Relaxed structures from a DFT study of Ga on Be's site in BeO (P63mc)

They can include metastable forms and reference structures, such as a clean host or a free molecule. Learned potentials proposed many of the starting structures, and made any amorphous part.

A periodic cell (Be51GaO52, charge +1), relaxed in r2SCAN:
104
Lattice="6.7271 6.991 0 -2.6908 9.3213 0 4.0363 2.3303 8.741" pbc="T T T"
Be 1.388 3.949 0.006
Be 5.337 6.143 0.007
Be 0.004 6.215 0
Be 2.687 6.22 0.001
Be -1.312 8.473 0.005
Be 1.341 8.539 -0.001
Be 3.956 8.551 0.006
Be 0.082 10.873 0.006
Be 2.703 10.88 0.001
Be 5.341 10.948 0.005
Be 1.342 13.191 0.002
Be 4.024 13.213 0.001
O -0.001 6.215 1.648
O -1.346 8.548 1.647
O 1.343 8.544 1.648
O 4.037 8.543 1.648
O 2.696 10.876 1.65
O 5.386 10.878 1.647
O 4.032 13.21 1.65
O 1.343 3.883 1.65
O 4.032 3.879 1.653
O 2.691 6.215 1.651
O 5.375 6.216 1.651
O -0.002 10.87 1.65
O 6.726 8.545 1.796
Be 2.693 3.106 2.192
Be 1.345 5.448 2.188
Be 4.026 5.429 2.191
Be 5.334 7.743 2.245
Be 0.006 7.762 2.19
Be 2.681 7.766 2.189
Be -1.303 10.07 2.246
Be 1.356 10.092 2.187
Be 4.036 10.101 2.19
Be 6.725 10.151 2.245
Be 2.69 12.429 2.186
Be 5.38 12.44 2.188
Be 4.035 14.757 2.189
O 2.69 3.106 3.844
O 1.344 5.44 3.829
O 4.035 5.433 3.843
O -0.001 7.766 3.834
O 2.689 7.77 3.832
O 1.346 10.095 3.829
O 4.039 10.096 3.832
O 2.688 12.429 3.841
O 5.382 12.429 3.831
O 4.037 14.761 3.83
O 5.372 7.763 3.857
O 8.079 7.76 3.857
O 6.725 10.109 3.856
Be 1.342 3.895 4.369
Be 4.036 3.882 4.361
Be 2.682 6.221 4.357
Be 5.387 6.211 4.369
Be 1.342 8.544 4.367
Be 4.027 8.546 4.378
Be 6.727 8.546 4.383
Be 0.006 10.867 4.369
Be 2.691 10.866 4.355
Be 5.373 10.882 4.377
Be 4.043 13.209 4.355
Be 6.727 13.207 4.366
Be 5.384 15.525 4.379
O 2.683 6.227 6.005
O 5.392 6.221 6.01
O 1.34 8.549 6.017
O 4.035 8.543 6.021
O 6.729 8.548 6.024
O 9.413 8.533 6.01
O 2.692 10.862 6.003
O 5.375 10.878 6.021
O 8.062 10.882 6.01
O 4.049 13.207 6.004
O 6.732 13.207 6.017
O 5.379 15.528 6.023
O 4.035 3.884 6.065
Be 2.644 3.081 6.486
Be 4.035 5.491 6.483
Be 2.682 7.783 6.546
Be 5.385 7.778 6.548
Be 8.064 7.753 6.549
Be 1.342 10.095 6.543
Be 4.04 10.089 6.547
Be 6.714 10.101 6.548
Be 2.737 12.401 6.48
Be 5.397 12.429 6.546
Be 8.072 12.435 6.543
Be 4.039 14.755 6.545
Be 6.727 14.758 6.552
O 6.716 5.423 8.207
O 4.036 5.603 8.152
O 8.052 7.739 8.205
O 2.675 7.798 8.203
O 5.392 7.787 8.203
O 9.272 10.014 8.154
O 4.047 10.079 8.201
O 6.704 10.098 8.202
O 2.836 12.344 8.15
O 5.415 12.426 8.203
O 8.088 12.427 8.205
O 6.726 14.758 8.207
O 8.065 17.104 8.206
Ga 4.037 3.883 8.714

A periodic cell (Be51GaO52, charge -1), relaxed in r2SCAN:
104
Lattice="6.7271 6.991 0 -2.6908 9.3213 0 4.0363 2.3303 8.741" pbc="T T T"
Ga 0.041 1.544 0.111
O 1.338 3.887 1.649
O 4.028 3.873 1.642
O 0 6.211 1.637
O 2.694 6.217 1.639
O 5.366 6.22 1.648
O -1.339 8.548 1.643
O 1.343 8.543 1.635
O 4.036 8.54 1.644
O 0.003 10.861 1.649
O 2.706 10.875 1.644
O 5.391 10.884 1.646
O 4.028 13.218 1.642
Be 2.676 3.093 2.175
Be 1.347 5.441 2.17
Be 4.03 5.429 2.176
Be -0.001 7.765 2.174
Be 2.687 7.772 2.172
Be 1.352 10.093 2.17
Be 4.057 10.091 2.175
Be 2.688 12.429 2.173
Be 5.38 12.437 2.172
Be 4.033 14.781 2.168
Be 5.346 7.755 2.293
Be -1.335 10.087 2.273
Be 6.723 10.131 2.29
O 6.708 8.551 2.406
O 2.683 3.096 3.832
O 4.021 5.41 3.828
O 1.353 5.459 3.812
O 0.005 7.748 3.825
O 2.667 7.777 3.819
O 1.369 10.09 3.809
O 4.053 10.093 3.825
O 2.689 12.427 3.821
O 5.372 12.451 3.817
O 4.035 14.774 3.813
O 5.253 7.699 3.935
O 8.183 7.695 3.922
O 6.721 10.242 3.933
Be 6.723 8.548 4.154
Be 2.682 6.228 4.34
Be 2.702 10.857 4.335
Be 4.042 13.226 4.334
Be 1.348 3.922 4.382
Be 4.026 3.871 4.364
Be 5.366 6.193 4.381
Be 1.335 8.541 4.355
Be 4.002 8.538 4.4
Be 0.029 10.853 4.378
Be 5.369 10.911 4.398
Be 6.73 13.203 4.356
Be 5.399 15.512 4.392
O 4.042 3.881 6.029
O 2.669 6.238 5.967
O 5.412 6.206 5.995
O 1.335 8.544 6.007
O 4.02 8.546 6.036
O 9.434 8.526 5.995
O 6.732 8.552 5.994
O 2.689 10.836 5.957
O 5.356 10.89 6.036
O 8.067 10.907 5.998
O 4.067 13.221 5.957
O 6.731 13.206 6.007
O 5.386 15.513 6.03
Be 2.648 3.083 6.496
Be 4.035 5.495 6.486
Be 5.404 7.777 6.522
Be 8.059 7.767 6.52
Be 1.345 10.099 6.535
Be 6.722 10.091 6.521
Be 2.753 12.39 6.462
Be 8.079 12.437 6.539
Be 4.038 14.748 6.541
Be 2.68 7.776 6.552
Be 4.03 10.092 6.558
Be 5.389 12.435 6.553
Be 6.727 14.756 6.552
O 4.023 5.727 8.037
O 2.98 12.258 8
O 9.18 9.966 8.052
O 6.718 5.414 8.193
O 8.049 7.721 8.193
O 2.656 7.814 8.201
O 5.409 7.793 8.193
O 4.054 10.051 8.203
O 6.691 10.102 8.191
O 5.447 12.435 8.204
O 8.093 12.435 8.193
O 6.729 14.759 8.203
O 8.067 17.105 8.19
Be 5.38 6.247 8.714
Be 4.046 8.534 8.721
Be 9.374 8.527 8.715
Be 6.729 8.551 8.716
Be 2.729 10.852 8.713
Be 5.379 10.868 8.72
Be 8.036 10.859 8.713
Be 4.076 13.173 8.717
Be 6.756 13.206 8.734
Be 9.418 13.255 8.719
Be 5.366 15.517 8.726
Be 8.06 15.561 8.732

A periodic cell (Be51GaO52, charge -3), relaxed in r2SCAN:
104
Lattice="6.7271 6.991 0 -2.6908 9.3213 0 4.0363 2.3303 8.741" pbc="T T T"
Be -0.273 10.871 0.029
Be 4.463 8.698 0.117
Be 5.435 10.573 0.089
Ga -0.031 1.72 0.274
O -1.348 8.543 1.618
O 1.327 3.9 1.677
O 4.026 3.885 1.653
O -0.001 6.219 1.665
O 2.692 6.22 1.663
O 5.366 6.239 1.654
O 1.331 8.544 1.65
O 3.99 8.547 1.741
O 0.049 10.889 1.697
O 2.708 10.882 1.665
O 4.016 13.233 1.655
O 5.364 10.944 1.755
Be -1.411 10.176 2.001
Be 2.676 3.1 2.193
Be 4.027 5.44 2.176
Be 1.341 5.452 2.184
Be -0.013 7.785 2.165
Be 2.664 7.779 2.177
Be 1.35 10.095 2.165
Be 4.046 10.106 2.221
Be 2.686 12.431 2.174
Be 5.368 12.467 2.19
Be 4.033 14.797 2.158
Be 5.296 7.78 2.327
Be 6.682 10.181 2.347
O 6.644 8.589 2.435
O 2.679 3.107 3.845
O 4.019 5.412 3.83
O 1.346 5.464 3.832
O -0.005 7.758 3.828
O 2.653 7.772 3.844
O 1.363 10.078 3.811
O 2.685 12.426 3.823
O 5.366 12.469 3.842
O 4.03 14.78 3.803
O 8.151 7.71 3.92
O 4.05 10.094 3.863
O 5.239 7.694 3.962
O 6.723 10.256 3.975
Be 6.734 8.541 4.152
Be 2.688 10.841 4.338
Be 4.041 13.237 4.343
Be 1.349 3.927 4.42
Be 4.023 3.872 4.374
Be 2.675 6.23 4.363
Be 5.37 6.194 4.386
Be 1.328 8.536 4.371
Be 3.993 8.532 4.433
Be 0.003 10.835 4.357
Be 5.366 10.921 4.437
Be 6.717 13.216 4.378
Be 5.392 15.543 4.377
O 2.672 10.797 5.925
O 4.061 13.232 5.941
O 4.047 3.88 6.012
O 2.674 6.225 5.973
O 5.431 6.208 5.978
O 1.328 8.522 6.016
O 6.738 8.552 6.016
O 8.085 10.9 6.021
O 6.718 13.205 6.011
O 5.387 15.51 6.028
O 6.746 17.824 5.973
O 4.023 8.533 6.057
O 5.349 10.892 6.057
Be 2.676 3.058 6.521
Be 4.058 5.492 6.491
Be 8.061 7.766 6.529
Be 1.341 10.079 6.537
Be 2.745 12.364 6.452
Be 4.04 14.741 6.545
Be 2.687 7.751 6.614
Be 5.414 7.779 6.551
Be 4.026 10.093 6.593
Be 6.738 10.093 6.598
Be 5.357 12.431 6.613
Be 8.068 12.434 6.562
Be 6.721 14.745 6.567
O 3.052 12.122 7.886
O 4.11 5.82 7.984
O 9.24 9.854 8.032
O 6.719 5.423 8.186
O 8.049 7.692 8.204
O 2.664 7.824 8.216
O 5.439 7.806 8.217
O 4.07 10.007 8.221
O 6.684 10.079 8.197
O 5.441 12.428 8.222
O 8.04 12.475 8.161
O 6.719 14.754 8.212
O 8.064 17.059 8.185
Be 5.408 6.258 8.706
Be 4.036 8.503 8.727
Be 9.391 8.488 8.698
Be 6.746 8.591 8.716
Be 2.73 10.837 8.669
Be 5.412 10.871 8.708
Be 6.726 13.186 8.732
Be 5.361 15.495 8.726
Be 8.084 15.521 8.73

A periodic cell (Be51GaO52, charge -2, atomic moments summing to 0.6 μB), relaxed in r2SCAN:
104
Lattice="6.7271 6.991 0 -2.6908 9.3213 0 4.0363 2.3303 8.741" pbc="T T T"
Be 4.133 8.57 0.004
Be 5.413 10.791 0.011
Ga -0.118 1.646 0.213
O 1.332 3.888 1.649
O 4.026 3.876 1.641
O 0.001 6.211 1.648
O 2.693 6.218 1.648
O 5.364 6.229 1.643
O -1.34 8.534 1.638
O 1.332 8.542 1.64
O 0.019 10.87 1.648
O 2.703 10.88 1.646
O 4.02 13.227 1.643
O 3.991 8.542 1.694
O 5.368 10.921 1.696
Be 2.672 3.091 2.169
Be 1.345 5.441 2.168
Be 4.03 5.433 2.17
Be -0.008 7.769 2.168
Be 2.667 7.774 2.181
Be -1.375 10.114 2.169
Be 1.349 10.094 2.161
Be 4.049 10.097 2.19
Be 2.688 12.43 2.167
Be 5.371 12.452 2.179
Be 4.032 14.789 2.158
Be 5.311 7.771 2.297
Be 6.696 10.157 2.299
O 6.673 8.573 2.436
O 2.682 3.097 3.825
O 4.022 5.41 3.821
O 1.354 5.46 3.812
O 0.003 7.75 3.825
O 2.658 7.773 3.832
O 1.369 10.084 3.801
O 4.05 10.096 3.842
O 2.689 12.426 3.815
O 5.369 12.463 3.825
O 4.032 14.776 3.801
O 5.241 7.698 3.945
O 8.176 7.697 3.897
O 6.721 10.256 3.948
Be 6.724 8.55 4.148
Be 2.683 6.227 4.345
Be 2.697 10.852 4.335
Be 4.04 13.232 4.332
Be 1.35 3.924 4.386
Be 4.026 3.87 4.358
Be 5.37 6.195 4.377
Be 1.332 8.539 4.361
Be 3.996 8.538 4.414
Be 0.021 10.842 4.356
Be 5.367 10.917 4.412
Be 6.727 13.206 4.358
Be 5.396 15.524 4.377
O 2.687 10.824 5.942
O 4.071 13.226 5.94
O 4.047 3.878 6.003
O 2.677 6.228 5.962
O 5.427 6.207 5.979
O 1.339 8.531 6.009
O 4.021 8.537 6.048
O 6.744 8.558 6.004
O 5.357 10.893 6.048
O 8.081 10.906 5.995
O 6.73 13.208 5.999
O 5.391 15.51 6.02
O 6.751 17.83 5.968
Be 2.668 3.068 6.492
Be 4.055 5.484 6.487
Be 5.413 7.777 6.53
Be 8.068 7.765 6.52
Be 1.35 10.09 6.532
Be 6.739 10.1 6.547
Be 2.75 12.388 6.464
Be 8.079 12.436 6.539
Be 4.042 14.744 6.537
Be 2.686 7.754 6.58
Be 4.028 10.093 6.575
Be 5.38 12.438 6.568
Be 6.729 14.752 6.556
O 3.032 12.211 7.943
O 4.091 5.778 7.999
O 9.178 9.882 8.011
O 6.73 5.415 8.186
O 8.047 7.7 8.194
O 2.664 7.789 8.217
O 5.432 7.811 8.198
O 4.066 10.037 8.21
O 6.718 10.115 8.204
O 5.446 12.439 8.21
O 8.061 12.458 8.162
O 6.729 14.76 8.205
O 8.072 17.081 8.183
Be 5.404 6.251 8.701
Be 4.045 8.521 8.725
Be 9.388 8.503 8.698
Be 6.746 8.572 8.716
Be 2.719 10.877 8.699
Be 5.395 10.869 8.718
Be 4.017 13.165 8.707
Be 6.75 13.205 8.728
Be 5.367 15.507 8.722
Be 8.078 15.541 8.729

A periodic cell (Be51GaO52, atomic moments summing to 0.8 μB), relaxed in r2SCAN:
104
Lattice="6.7271 6.991 0 -2.6908 9.3213 0 4.0363 2.3303 8.741" pbc="T T T"
Ga 0.049 1.55 0.024
O 1.338 3.885 1.65
O 4.029 3.876 1.645
O -0.001 6.213 1.642
O 2.691 6.216 1.645
O 5.369 6.218 1.649
O -1.341 8.549 1.642
O 1.342 8.543 1.64
O 4.033 8.542 1.646
O -0.001 10.864 1.647
O 2.7 10.876 1.646
O 5.386 10.883 1.645
O 4.03 13.214 1.644
O 6.706 8.548 2.001
Be 2.683 3.099 2.179
Be 1.344 5.443 2.176
Be 4.028 5.429 2.18
Be 0.002 7.765 2.178
Be 2.684 7.769 2.178
Be 1.352 10.093 2.174
Be 4.044 10.097 2.179
Be 2.688 12.429 2.177
Be 5.38 12.438 2.176
Be 4.034 14.769 2.173
Be 5.341 7.751 2.267
Be -1.327 10.083 2.256
Be 6.722 10.135 2.264
O 2.686 3.103 3.835
O 1.344 5.444 3.819
O 4.031 5.428 3.832
O -0.001 7.763 3.826
O 2.683 7.773 3.823
O 1.349 10.093 3.816
O 4.044 10.094 3.826
O 2.689 12.428 3.827
O 5.381 12.433 3.821
O 4.038 14.767 3.817
O 5.343 7.75 3.891
O 8.099 7.747 3.883
O 6.723 10.138 3.89
Be 2.681 6.222 4.347
Be 2.693 10.861 4.34
Be 4.044 13.215 4.34
Be 1.343 3.901 4.372
Be 4.033 3.879 4.362
Be 5.382 6.206 4.371
Be 1.34 8.543 4.358
Be 4.021 8.543 4.384
Be 6.724 8.547 4.363
Be 0.01 10.864 4.37
Be 5.372 10.889 4.382
Be 6.727 13.206 4.358
Be 5.386 15.525 4.38
O 4.041 3.883 6.039
O 2.675 6.232 5.981
O 5.402 6.216 5.998
O 1.337 8.547 6.008
O 4.031 8.54 6.025
O 9.421 8.531 6
O 6.731 8.55 6.022
O 2.692 10.845 5.972
O 5.37 10.881 6.024
O 8.063 10.892 6.002
O 4.062 13.214 5.972
O 6.733 13.208 6.008
O 5.383 15.525 6.021
Be 2.65 3.085 6.5
Be 4.034 5.494 6.487
Be 2.679 7.779 6.546
Be 5.389 7.772 6.546
Be 8.069 7.757 6.545
Be 1.345 10.098 6.536
Be 4.036 10.088 6.55
Be 6.719 10.103 6.545
Be 2.751 12.392 6.467
Be 5.394 12.433 6.546
Be 8.076 12.437 6.539
Be 4.04 14.751 6.539
Be 6.728 14.757 6.549
O 4.021 5.686 8.089
O 9.227 9.995 8.11
O 2.943 12.275 8.054
O 6.722 5.42 8.195
O 8.054 7.731 8.2
O 2.663 7.811 8.198
O 5.403 7.788 8.2
O 4.057 10.056 8.198
O 6.698 10.1 8.198
O 5.438 12.43 8.2
O 8.088 12.434 8.196
O 6.728 14.76 8.201
O 8.067 17.102 8.194
Be 5.4 6.258 8.729
Be 4.044 8.537 8.73
Be 6.727 8.55 8.731
Be 9.378 8.505 8.731
Be 2.733 10.823 8.723
Be 5.379 10.868 8.728
Be 8.016 10.872 8.73
Be 4.099 13.185 8.725
Be 6.748 13.209 8.735
Be 9.394 13.272 8.729
Be 5.373 15.519 8.732
Be 8.059 15.554 8.734

A periodic cell (Be51GaO52, charge -5), relaxed in r2SCAN:
104
Lattice="6.7271 6.991 0 -2.6908 9.3213 0 4.0363 2.3303 8.741" pbc="T T T"
Be 1.241 3.693 -0.001
Be 4.357 8.592 0.04
Be -1.554 8.814 0.041
Be 5.742 6.584 0.103
Be 5.515 10.374 0.104
Be -0.527 11.019 0.101
Ga -0.006 1.556 0.396
O 1.361 3.925 1.73
O 4.022 3.856 1.657
O 0.001 6.208 1.661
O 2.696 6.222 1.668
O 5.352 6.187 1.732
O -1.32 8.513 1.726
O 1.334 8.541 1.661
O 3.989 8.545 1.732
O 0.03 10.871 1.729
O 2.722 10.879 1.662
O 5.371 10.909 1.728
O 4.018 13.228 1.661
Be 1.363 10.09 2.135
Be 5.377 12.445 2.149
Be 2.681 3.1 2.202
Be 4.021 5.418 2.154
Be 1.35 5.457 2.158
Be 0.007 7.752 2.162
Be 2.67 7.774 2.163
Be 4.051 10.096 2.209
Be 2.688 12.429 2.158
Be 4.035 14.773 2.192
Be 5.341 7.758 2.253
Be -1.323 10.077 2.25
Be 6.727 10.134 2.255
O 6.722 8.545 2.432
O 4.013 5.404 3.835
O 1.339 5.469 3.81
O 0.014 7.745 3.843
O 2.664 7.776 3.832
O 1.382 10.077 3.8
O 2.689 12.425 3.819
O 5.375 12.455 3.822
O 4.041 14.769 3.823
O 2.687 3.1 3.853
O 5.256 7.71 3.947
O 8.178 7.688 3.936
O 4.05 10.094 3.853
O 6.713 10.231 3.946
Be 6.722 8.547 4.217
Be 2.665 6.231 4.335
Be 2.699 10.845 4.345
Be 4.053 13.226 4.336
Be 1.329 3.933 4.379
Be 4.028 3.872 4.384
Be 5.372 6.2 4.374
Be 1.342 8.535 4.376
Be 4.003 8.533 4.432
Be 0.037 10.831 4.365
Be 5.371 10.911 4.428
Be 6.725 13.205 4.377
Be 5.408 15.511 4.409
O 2.637 6.24 5.916
O 2.676 10.818 5.933
O 4.081 13.239 5.915
O 6.763 17.811 5.94
O 4.042 3.879 6.018
O 5.439 6.207 5.957
O 1.333 8.534 6.004
O 4.026 8.54 6.045
O 6.734 8.555 5.995
O 5.351 10.887 6.039
O 8.051 10.932 5.959
O 6.723 13.214 6.003
O 5.397 15.507 6.025
Be 2.625 3.056 6.464
Be 4.027 5.519 6.457
Be 2.772 12.389 6.454
Be 8.076 12.442 6.548
Be 4.045 14.742 6.55
Be 2.701 7.756 6.638
Be 5.399 7.764 6.604
Be 8.067 7.785 6.609
Be 1.342 10.091 6.551
Be 4.022 10.108 6.644
Be 6.738 10.089 6.612
Be 5.366 12.421 6.639
Be 6.729 14.753 6.572
O 3.987 5.97 7.87
O 8.968 9.799 7.878
O 3.184 12.191 7.869
O 6.718 5.406 8.166
O 7.941 7.627 8.177
O 5.403 7.802 8.226
O 2.634 7.951 8.192
O 4.088 10.044 8.227
O 6.656 10.066 8.21
O 5.579 12.378 8.189
O 8.106 12.446 8.163
O 6.732 14.757 8.206
O 8.047 17.11 8.167
Be 4.027 8.543 8.693
Be 6.737 8.537 8.688
Be 5.387 10.874 8.689
Be 6.777 13.182 8.715
Be 5.34 15.506 8.704
Be 8.07 15.588 8.715

A periodic cell (Be51GaO52, charge -4, atomic moments summing to 0.6 μB), relaxed in r2SCAN:
104
Lattice="6.7271 6.991 0 -2.6908 9.3213 0 4.0363 2.3303 8.741" pbc="T T T"
Be 4.52 8.671 0.118
Be 5.489 10.538 0.095
Be -0.557 10.997 0.124
Ga -0.011 1.665 0.382
O 1.361 3.943 1.726
O 4.027 3.871 1.66
O 0.002 6.221 1.667
O 2.698 6.23 1.667
O 5.35 6.2 1.676
O -1.334 8.524 1.666
O 1.331 8.545 1.657
O 3.991 8.56 1.733
O 0.036 10.888 1.724
O 2.715 10.883 1.666
O 4.016 13.232 1.657
O 5.361 10.946 1.751
Be 1.354 10.098 2.143
Be 2.679 3.11 2.209
Be 4.022 5.431 2.177
Be 1.351 5.471 2.184
Be -0.001 7.773 2.172
Be 2.674 7.787 2.164
Be 5.341 7.78 2.245
Be -1.356 10.116 2.169
Be 4.048 10.11 2.222
Be 2.688 12.429 2.17
Be 5.372 12.469 2.183
Be 4.03 14.787 2.166
Be 6.715 10.18 2.3
O 6.699 8.591 2.455
O 4.015 5.41 3.833
O 1.344 5.479 3.828
O 0.006 7.755 3.841
O 2.662 7.782 3.836
O 1.375 10.082 3.809
O 2.689 12.428 3.825
O 5.369 12.474 3.84
O 4.036 14.779 3.81
O 2.682 3.104 3.858
O 5.25 7.703 3.94
O 8.172 7.692 3.924
O 4.049 10.099 3.863
O 6.716 10.264 3.964
Be 6.726 8.551 4.177
Be 2.67 6.24 4.349
Be 2.694 10.848 4.347
Be 4.045 13.237 4.349
Be 1.336 3.94 4.405
Be 4.025 3.873 4.381
Be 5.374 6.204 4.374
Be 1.339 8.54 4.375
Be 4.005 8.532 4.425
Be 0.023 10.835 4.364
Be 5.368 10.924 4.436
Be 6.723 13.215 4.387
Be 5.4 15.525 4.399
O 2.654 6.239 5.939
O 2.674 10.812 5.939
O 4.068 13.235 5.939
O 4.042 3.88 6.009
O 5.439 6.207 5.96
O 1.333 8.533 6.016
O 6.74 8.543 6.003
O 5.343 10.888 6.047
O 8.063 10.922 5.99
O 6.728 13.211 6.014
O 5.391 15.509 6.036
O 6.751 17.817 5.96
O 4.029 8.536 6.053
Be 2.644 3.067 6.495
Be 4.04 5.503 6.464
Be 1.342 10.09 6.546
Be 2.752 12.384 6.471
Be 2.695 7.751 6.624
Be 5.409 7.762 6.575
Be 8.066 7.771 6.556
Be 4.025 10.099 6.608
Be 6.733 10.089 6.609
Be 5.366 12.425 6.639
Be 8.079 12.435 6.566
Be 4.038 14.736 6.557
Be 6.728 14.745 6.574
O 4.038 5.906 7.9
O 9.069 9.841 7.943
O 3.101 12.165 7.899
O 6.716 5.426 8.183
O 8.045 7.669 8.215
O 5.427 7.788 8.228
O 2.647 7.878 8.212
O 4.046 10.025 8.229
O 6.623 10.038 8.186
O 5.55 12.38 8.194
O 8.106 12.456 8.176
O 6.729 14.749 8.213
O 8.052 17.092 8.184
Be 5.332 6.156 8.727
Be 4.032 8.513 8.719
Be 6.733 8.568 8.71
Be 9.403 8.558 8.707
Be 2.695 10.907 8.698
Be 5.403 10.878 8.696
Be 6.763 13.164 8.724
Be 5.353 15.48 8.726
Be 8.076 15.548 8.726

A periodic cell (Be51GaO52, charge -3), relaxed in r2SCAN:
104
Lattice="6.7271 6.991 0 -2.6908 9.3213 0 4.0363 2.3303 8.741" pbc="T T T"
Be 1.343 3.844 0.009
Be 0.029 6.072 0.047
Be 5.359 6.247 0.002
Be -1.213 8.408 0.033
Be 3.977 8.555 0.01
Be 0.215 10.83 0.02
Be 2.834 10.939 0.048
Be 5.393 10.889 0.025
Be 1.348 13.213 0.008
Be 4.047 13.251 0.029
Be 1.149 0.889 1.574
O 0.044 10.887 1.64
O 1.324 3.881 1.668
O 4.026 3.897 1.663
O -0.005 6.188 1.709
O 2.668 6.235 1.654
O 5.375 6.247 1.66
O -1.342 8.505 1.666
O 1.311 8.568 1.654
O 4.002 8.567 1.683
O 2.719 10.907 1.702
O 5.372 10.896 1.692
O 4.027 13.231 1.686
Be 2.655 3.079 2.18
Be 1.345 5.434 2.212
Be 4.024 5.471 2.165
Be -0.016 7.792 2.22
Be 2.652 7.794 2.185
Be 1.325 10.109 2.213
Be 4.039 10.11 2.232
Be 5.367 12.442 2.23
Be 2.681 12.453 2.222
Be 4.037 14.8 2.209
Be 5.322 7.779 2.271
O 6.651 8.597 2.285
Be 6.703 10.152 2.291
O 2.618 3.085 3.78
O 4.012 5.492 3.765
O 2.648 7.801 3.84
O 1.346 5.461 3.851
O 5.267 7.728 3.928
O -0.009 7.775 3.865
O 1.343 10.116 3.852
O 4.035 10.11 3.871
O 6.7 10.229 3.937
O 2.659 12.456 3.855
O 5.357 12.457 3.868
O 4.017 14.778 3.852
O 8.097 7.74 4.04
Be 6.743 8.538 3.975
Be 3.928 3.934 4.308
Be 1.33 3.909 4.436
Be 2.677 6.242 4.386
Be 5.348 6.211 4.399
Be 4.003 8.545 4.424
Be 1.321 8.575 4.396
Be -0.047 10.873 4.389
Be 2.674 10.898 4.399
Be 4.007 13.231 4.403
Be 6.723 13.227 4.394
Be 5.366 15.573 4.418
Be 5.362 10.906 4.451
O 3.647 4.118 5.758
O 5.379 6.199 6.022
O 2.629 6.319 6.013
O 4.016 8.526 6.046
O 1.322 8.594 6.042
O 9.42 8.576 6.042
O 2.711 10.829 6.006
O 4.09 13.217 6.008
O 6.741 13.245 6.023
O 6.696 8.557 6.129
O 5.344 10.89 6.085
O 7.964 10.913 6.053
O 5.371 15.52 6.081
Be 2.669 3.156 6.532
Be 3.996 5.441 6.517
Be 8.04 7.798 6.535
Be 2.66 7.802 6.588
Be 5.399 7.758 6.566
Be 4.035 10.054 6.621
Be 6.691 10.082 6.587
Be 1.343 10.179 6.577
Be 5.427 12.453 6.612
Be 8.075 12.451 6.564
Be 4.008 14.728 6.577
Be 6.724 14.791 6.582
Be 2.907 12.303 6.753
O 4.002 5.653 8.146
O 3.62 11.902 8.114
O 6.75 5.398 8.226
O 5.422 7.703 8.243
O 8.067 7.746 8.238
O 2.649 7.773 8.248
O 4.091 9.808 8.238
O 9.175 10.033 8.16
O 6.663 10.116 8.249
O 8.14 12.447 8.228
O 5.681 12.532 8.225
O 6.767 14.813 8.24
O 8.095 17.117 8.227
Ga 4.362 3.674 8.36
Be 6.711 8.555 8.726
Be 5.288 10.922 8.692

A periodic cell (Be51GaO52, charge -4, atomic moments summing to 0.6 μB), relaxed in r2SCAN:
104
Lattice="6.7271 6.991 0 -2.6908 9.3213 0 4.0363 2.3303 8.741" pbc="T T T"
Be 0.025 6.052 0.031
Be -1.351 8.515 0.025
Be 0.076 10.896 0.006
Be 5.38 10.884 0.006
Be 2.822 10.958 0.037
Be 4.052 13.235 0.018
O 2.674 6.239 1.646
O 1.303 8.573 1.644
Be -1.514 10.207 1.561
O 1.337 3.88 1.666
O 4.044 3.91 1.664
O 0.003 6.174 1.701
O 5.383 6.25 1.659
O -1.335 8.487 1.685
O 3.996 8.572 1.67
O 0.073 10.899 1.661
O 2.731 10.913 1.699
O 5.373 10.895 1.682
O 4.033 13.226 1.686
Be 2.672 3.085 2.175
Be 1.354 5.429 2.192
Be 4.034 5.478 2.156
Be -0.011 7.783 2.195
Be 2.644 7.801 2.158
Be 5.324 7.78 2.237
O 6.651 8.6 2.232
Be 1.336 10.111 2.195
Be 4.044 10.111 2.218
Be 5.375 12.44 2.219
Be 2.689 12.456 2.219
Be 4.044 14.799 2.206
Be 6.714 10.155 2.259
O 2.632 3.095 3.782
O 1.352 5.46 3.837
O 4.019 5.492 3.765
O 2.656 7.801 3.822
O 1.353 10.115 3.845
O 5.282 7.732 3.904
O 0 7.775 3.852
Be 6.75 8.539 3.926
O 4.045 10.108 3.858
O 6.706 10.22 3.914
O 2.67 12.456 3.855
O 5.368 12.452 3.856
O 4.023 14.779 3.85
O 8.101 7.752 4.021
Be 3.94 3.935 4.32
Be 1.333 3.908 4.425
Be 2.681 6.243 4.375
Be 5.358 6.216 4.395
Be 4.013 8.542 4.41
Be 1.329 8.574 4.385
Be -0.037 10.878 4.384
Be 2.683 10.893 4.395
Be 5.371 10.901 4.446
Be 4.023 13.231 4.4
Be 6.732 13.23 4.382
Be 5.378 15.581 4.406
O 3.671 4.107 5.774
O 5.389 6.196 6.012
O 2.632 6.312 5.992
O 4.025 8.51 6.025
O 1.334 8.588 6.022
O 9.431 8.583 6.033
O 2.725 10.816 5.992
O 7.965 10.918 6.033
O 4.118 13.222 5.994
O 6.756 13.252 6.003
O 6.702 8.558 6.134
O 5.35 10.889 6.07
O 5.39 15.535 6.059
Be 4.009 5.43 6.534
Be 8.052 7.812 6.545
Be 2.68 3.165 6.553
Be 2.668 7.792 6.581
Be 5.408 7.752 6.573
Be 4.035 10.034 6.63
Be 6.69 10.087 6.589
Be 1.351 10.177 6.576
Be 5.445 12.468 6.619
Be 8.079 12.453 6.558
Be 4.028 14.736 6.579
Be 6.734 14.797 6.574
Be 2.959 12.284 6.754
O 3.967 5.671 8.126
O 9.145 10.077 8.144
O 3.723 11.833 8.101
O 6.822 5.484 8.202
O 5.426 7.69 8.239
O 2.637 7.757 8.238
O 8.085 7.781 8.234
O 4.063 9.761 8.212
O 6.629 10.135 8.238
O 8.121 12.46 8.218
O 5.685 12.585 8.201
O 6.778 14.821 8.23
O 8.061 17.045 8.204
Ga 4.486 3.639 8.346
Be 5.181 10.971 8.643
Be 5.38 6.11 8.729
Be 6.707 8.567 8.707
Be 9.451 8.637 8.725
Be 7.983 10.9 8.727
Be 5.417 15.581 8.738
